Relaxed structures: Na2YBiTe4

In Na2YBiTe4, every Na atom was replaced by Li, K, Rb or Ag. Each began in the structure of Na2YBiTe4, and the atoms and the lattice relaxed within its symmetry.

Na2YBiTe4 (P2/m), relaxed in AM05 (VASP):
{"group": "P2/m", "cell": {"a": 7.692, "b": 4.418, "c": 7.955, "beta": 108.67}, "sites": [["Bi", "1g", 0.5, 0, 0.5], ["Na", "1a", 0, 0, 0], ["Na", "1e", 0.5, 0.5, 0], ["Te", "2m", 0.2398, 0, 0.7303], ["Te", "2n", 0.2509, 0.5, 0.2663], ["Y", "1f", 0, 0.5, 0.5]]}

Na2YBiTe4 (P2/m), relaxed in vdW-DF-C09 (SIESTA):
{"group": "P2/m", "cell": {"a": 7.68, "b": 4.414, "c": 7.882, "beta": 108.86}, "sites": [["Bi", "1g", 0.5, 0, 0.5], ["Na", "1a", 0, 0, 0], ["Na", "1e", 0.5, 0.5, 0], ["Te", "2m", 0.2401, 0, 0.7363], ["Te", "2n", 0.2466, 0.5, 0.259], ["Y", "1f", 0, 0.5, 0.5]]}

Li2YBiTe4 (P2/m), relaxed in AM05 (VASP):
{"group": "P2/m", "cell": {"a": 7.433, "b": 4.329, "c": 7.527, "beta": 109.73}, "sites": [["Bi", "1g", 0.5, 0, 0.5], ["Li", "1a", 0, 0, 0], ["Li", "1f", 0, 0.5, 0.5], ["Te", "2m", 0.244, 0, 0.751], ["Te", "2n", 0.2388, 0.5, 0.2421], ["Y", "1e", 0.5, 0.5, 0]]}

Li2YBiTe4 (P2/m), relaxed in vdW-DF-C09 (SIESTA):
{"group": "P2/m", "cell": {"a": 7.438, "b": 4.343, "c": 7.547, "beta": 109.86}, "sites": [["Bi", "1g", 0.5, 0, 0.5], ["Li", "1a", 0, 0, 0], ["Li", "1f", 0, 0.5, 0.5], ["Te", "2m", 0.2422, 0, 0.7518], ["Te", "2n", 0.2357, 0.5, 0.239], ["Y", "1e", 0.5, 0.5, 0]]}

K2YBiTe4 (P2/m), relaxed in PBEsol (our DFT code):
{"group": "P2/m", "cell": {"a": 7.784, "b": 4.466, "c": 8.505, "beta": 107.55}, "sites": [["Bi", "1g", 0.5, 0, 0.5], ["K", "1a", 0, 0, 0], ["K", "1e", 0.5, 0.5, 0], ["Te", "2m", 0.2323, 0, 0.7099], ["Te", "2n", 0.2572, 0.5, 0.2877], ["Y", "1f", 0, 0.5, 0.5]]}

K2YBiTe4 (P2/m), relaxed in AM05 (VASP):
{"group": "P2/m", "cell": {"a": 7.826, "b": 4.49, "c": 8.589, "beta": 107.49}, "sites": [["Bi", "1g", 0.5, 0, 0.5], ["K", "1a", 0, 0, 0], ["K", "1e", 0.5, 0.5, 0], ["Te", "2m", 0.2315, 0, 0.7071], ["Te", "2n", 0.2583, 0.5, 0.2908], ["Y", "1f", 0, 0.5, 0.5]]}

K2YBiTe4 (P2/m), relaxed in vdW-DF-C09 (SIESTA):
{"group": "P2/m", "cell": {"a": 7.806, "b": 4.475, "c": 8.489, "beta": 107.63}, "sites": [["Bi", "1g", 0.5, 0, 0.5], ["K", "1a", 0, 0, 0], ["K", "1e", 0.5, 0.5, 0], ["Te", "2m", 0.2316, 0, 0.7132], ["Te", "2n", 0.254, 0.5, 0.2833], ["Y", "1f", 0, 0.5, 0.5]]}

Rb2YBiTe4 (P2/m), relaxed in PBEsol (our DFT code):
{"group": "P2/m", "cell": {"a": 7.835, "b": 4.493, "c": 8.783, "beta": 107.06}, "sites": [["Bi", "1g", 0.5, 0, 0.5], ["Rb", "1a", 0, 0, 0], ["Rb", "1e", 0.5, 0.5, 0], ["Te", "2m", 0.2291, 0, 0.701], ["Te", "2n", 0.2601, 0.5, 0.2968], ["Y", "1f", 0, 0.5, 0.5]]}

Rb2YBiTe4 (P2/m), relaxed in AM05 (VASP):
{"group": "P2/m", "cell": {"a": 7.883, "b": 4.521, "c": 8.862, "beta": 107.02}, "sites": [["Bi", "1g", 0.5, 0, 0.5], ["Rb", "1a", 0, 0, 0], ["Rb", "1e", 0.5, 0.5, 0], ["Te", "2m", 0.2284, 0, 0.6984], ["Te", "2n", 0.2611, 0.5, 0.2997], ["Y", "1f", 0, 0.5, 0.5]]}

Rb2YBiTe4 (P2/m), relaxed in vdW-DF-C09 (SIESTA):
{"group": "P2/m", "cell": {"a": 7.85, "b": 4.502, "c": 8.791, "beta": 107.07}, "sites": [["Bi", "1g", 0.5, 0, 0.5], ["Rb", "1a", 0, 0, 0], ["Rb", "1e", 0.5, 0.5, 0], ["Te", "2m", 0.2281, 0, 0.7036], ["Te", "2n", 0.2573, 0.5, 0.2932], ["Y", "1f", 0, 0.5, 0.5]]}

Ag2YBiTe4 (P2/m), unstable to distortion according to a learned potential, relaxed in PBEsol (our DFT code):
{"group": "P2/m", "cell": {"a": 7.266, "b": 4.351, "c": 7.529, "beta": 109.98}, "sites": [["Ag", "1a", 0, 0, 0], ["Ag", "1f", 0, 0.5, 0.5], ["Bi", "1g", 0.5, 0, 0.5], ["Te", "2m", 0.2368, 0, 0.7503], ["Te", "2n", 0.2294, 0.5, 0.2407], ["Y", "1e", 0.5, 0.5, 0]]}

Ag2YBiTe4 (P2/m), unstable to distortion according to a learned potential, relaxed in AM05 (VASP):
{"group": "P2/m", "cell": {"a": 7.283, "b": 4.358, "c": 7.542, "beta": 109.93}, "sites": [["Ag", "1a", 0, 0, 0], ["Ag", "1f", 0, 0.5, 0.5], ["Bi", "1g", 0.5, 0, 0.5], ["Te", "2m", 0.2377, 0, 0.7507], ["Te", "2n", 0.2302, 0.5, 0.2411], ["Y", "1e", 0.5, 0.5, 0]]}

Ag2YBiTe4 (P2/m), unstable to distortion according to a learned potential, relaxed in vdW-DF-C09 (SIESTA):
{"group": "P2/m", "cell": {"a": 7.31, "b": 4.396, "c": 7.617, "beta": 110.19}, "sites": [["Ag", "1a", 0, 0, 0], ["Ag", "1f", 0, 0.5, 0.5], ["Bi", "1g", 0.5, 0, 0.5], ["Te", "2m", 0.2396, 0, 0.7519], ["Te", "2n", 0.2323, 0.5, 0.2399], ["Y", "1e", 0.5, 0.5, 0]]}

Ag2YBiTe4 (P2/m), held on the lattice of Na2YBiTe4, relaxed in r2SCAN (our DFT code):
{"group": "P2/m", "cell": {"a": 7.749, "b": 4.455, "c": 7.95, "beta": 108.87}, "sites": [["Ag", "1a", 0, 0, 0], ["Ag", "1e", 0.5, 0.5, 0], ["Bi", "1g", 0.5, 0, 0.5], ["Te", "2m", 0.2442, 0, 0.7457], ["Te", "2n", 0.2452, 0.5, 0.2463], ["Y", "1f", 0, 0.5, 0.5]]}

Ag2YBiTe4 (P2/m), held on the lattice of Na2YBiTe4, relaxed in PBEsol (our DFT code):
{"group": "P2/m", "cell": {"a": 7.661, "b": 4.401, "c": 7.876, "beta": 108.79}, "sites": [["Ag", "1a", 0, 0, 0], ["Ag", "1e", 0.5, 0.5, 0], ["Bi", "1g", 0.5, 0, 0.5], ["Te", "2m", 0.245, 0, 0.7513], ["Te", "2n", 0.2426, 0.5, 0.2382], ["Y", "1f", 0, 0.5, 0.5]]}

Ag2YBiTe4 (P2/m), held on the lattice of Na2YBiTe4, relaxed in AM05 (VASP):
{"group": "P2/m", "cell": {"a": 7.691, "b": 4.418, "c": 7.957, "beta": 108.67}, "sites": [["Ag", "1a", 0, 0, 0], ["Ag", "1e", 0.5, 0.5, 0], ["Bi", "1g", 0.5, 0, 0.5], ["Te", "2m", 0.2438, 0, 0.7477], ["Te", "2n", 0.2439, 0.5, 0.2419], ["Y", "1f", 0, 0.5, 0.5]]}

Ag2YBiTe4 (P2/m), held on the lattice of Na2YBiTe4, relaxed in vdW-DF-C09 (SIESTA):
{"group": "P2/m", "cell": {"a": 7.681, "b": 4.414, "c": 7.882, "beta": 108.86}, "sites": [["Ag", "1a", 0, 0, 0], ["Ag", "1e", 0.5, 0.5, 0], ["Bi", "1g", 0.5, 0, 0.5], ["Te", "2m", 0.2435, 0, 0.7503], ["Te", "2n", 0.2411, 0.5, 0.2389], ["Y", "1f", 0, 0.5, 0.5]]}
